Crystal record: LuSb2O4Cl (P4/mmm)

The starting structure is a calculated one from the Alexandria database (agm002229029).

Method
VASP relaxed the cell in r2SCAN, with PBE PAW potentials (O, Cl, Sb, Lu), a 520 eV cutoff, Gaussian smearing of 0.02 eV. A copy was also relaxed with the hybrid HSE06 (VASP), PBEsol (VASP) and the machine-learned potential SevenNet-l3i5.

Computing times, on virtual CPUs of a shared Intel Xeon server
Method | k-points | One run
r2SCAN (VASP) | 7×7×3 | 2.3 min on 1 CPU
PBEsol (VASP) | 7×7×3 | 62 s on 1 CPU
MGGAC (VASP) | 7×7×3 | 2.3 min on 1 CPU
LAK (VASP) | 7×7×3 | 4.5 min on 1 CPU
HSE12 (VASP) | 4×4×2 | 3.2 min on 12 CPUs
HSE06 (VASP) | 4×4×2 | 4.5 min on 16 CPUs
SevenNet-l3i5 | n/a | under 1 s on 1 CPU
One run is the wall time to compute the 8-atom cell from scratch, at fixed geometry with those k-points, plus any analysis of its bands, orbitals and charges, which differs between methods. Semilocal runs correct the energies, forces and stresses of HSE06 (VASP) for a coarse k-mesh, and a single run's time leaves them out.

Spin-orbit coupling is left out of the properties listed below, though the crystal holds Sb. The HSE06 k-mesh is coarse, which can put its gap about 0.05 eV off.

Structure
The crystal is tetragonal (P4/mmm). Its primitive cell in POSCAR format:
LuSb2O4Cl
1.0
3.7434 0 0
0 3.7434 0
0 0 8.742
O Cl Sb Lu
4 1 2 1
Direct
0 0.5 0.1568
0 0.5 0.8432
0.5 0 0.1568
0.5 0 0.8432
0 0 0.5
0.5 0.5 0.2776
0.5 0.5 0.7224
0 0 0

Lu has 8 O at 2.32 Å; Sb has 4 Cl at 3.28 and 4 O at 2.15 Å.

Properties
Property | r2SCAN | HSE06 | PBEsol | SevenNet-l3i5
Band gap (eV) | 1.21 | 1.69 | 0.74 | n/a
Formation energy (eV/atom) | −2.237 | −2.070 | −2.123 | −2.056
Volume per atom (Å³) | 15.31 | 15.26 | 14.94 | 15.62
Bulk modulus (GPa) | 88 | n/a | 89 | 82
Harmonic-mean electron mass (m_e) | 0.278 | 0.277 | 0.248 | n/a
Harmonic-mean hole mass (m_e) | 0.81 | 0.74 | 0.74 | n/a

In r2SCAN the gap is indirect; the valence edge is mainly Cl p, O p and Sb s; the conduction edge is mainly Sb p.

Experiment
A sample of this composition has been made, with a cell that fits P4212 (quoted by Locke et al., 2022).

Stability
At 0 K, PBEsol finds no imaginary vibration at the zone centre.